Relaxed structures: SrTiN2

In SrTiN2, every Ti atom was replaced by Ge or Sn. Each began in the structure of SrTiN2, and the atoms and the lattice relaxed within its symmetry.

SrTiN2 (P4/nmm), relaxed in PBE (VASP):
{"group": "P4/nmm", "origin": 2, "cell": {"a": 3.898, "c": 7.758}, "sites": [["N", "2b", 0.25, 0.75, 0.5], ["N", "2c", 0.25, 0.25, 0.8233], ["Sr", "2c", 0.25, 0.25, 0.1615], ["Ti", "2c", 0.25, 0.25, 0.5864]]}

SrSnN2 (P4/nmm), relaxed in PBE (VASP):
{"group": "P4/nmm", "origin": 2, "cell": {"a": 4.017, "c": 8.49}, "sites": [["N", "2b", 0.25, 0.75, 0.5], ["N", "2c", 0.25, 0.25, 0.8481], ["Sn", "2c", 0.25, 0.25, 0.6068], ["Sr", "2c", 0.25, 0.25, 0.1386]]}

SrSnN2 (P4/nmm), held on the lattice of SrTiN2, relaxed in PBE (VASP):
{"group": "P4/nmm", "origin": 2, "cell": {"a": 3.898, "c": 7.758}, "sites": [["N", "2b", 0.25, 0.75, 0.5], ["N", "2c", 0.25, 0.25, 0.8608], ["Sn", "2c", 0.25, 0.25, 0.609], ["Sr", "2c", 0.25, 0.25, 0.1534]]}
